Ta3NbSe8 (P-6m2)

The starting structure is that of TaSe2 (P6_3/mmc), with 1/4 of the Ta replaced by Nb in one ordered arrangement.

How was it computed?
Structure relaxed by PBE+D3(BJ) in the program GPAW.

Computing times, on virtual CPUs of a shared server
Method | k-points | One run
PBE+D3(BJ) (GPAW) | 11×11×1 | 1.7 min on 8 CPUs
One run is the wall time to compute the 12-atom cell from scratch, at fixed geometry with those k-points, plus any analysis of its bands, orbitals and charges, which differs between methods.

The density of states is a broadened average over interpolated bands, and can be 20% or more from the value at the Fermi level itself.

What does the calculation predict?
Property | PBE+D3(BJ)
Formation energy (eV/atom) | −0.828
Density of states within 0.4 eV of E_F (states/eV per atom) | 0.55

Where are the atoms?
The crystal is hexagonal (P-6m2). Its primitive cell in POSCAR format:
Ta3NbSe8
1.0
1.7124 -2.966 0
1.7124 2.966 0
0 0 24.4688
Se Nb Ta
8 1 3
Direct
0.6667 0.3333 0.8196
0.3333 0.6667 0.3176
0.3333 0.6667 0.6824
0.6667 0.3333 0.1804
0.6667 0.3333 0.4314
0.3333 0.6667 0.9316
0.3333 0.6667 0.0684
0.6667 0.3333 0.5686
0 0 0
0 0 0.751
0 0 0.249
0 0 0.5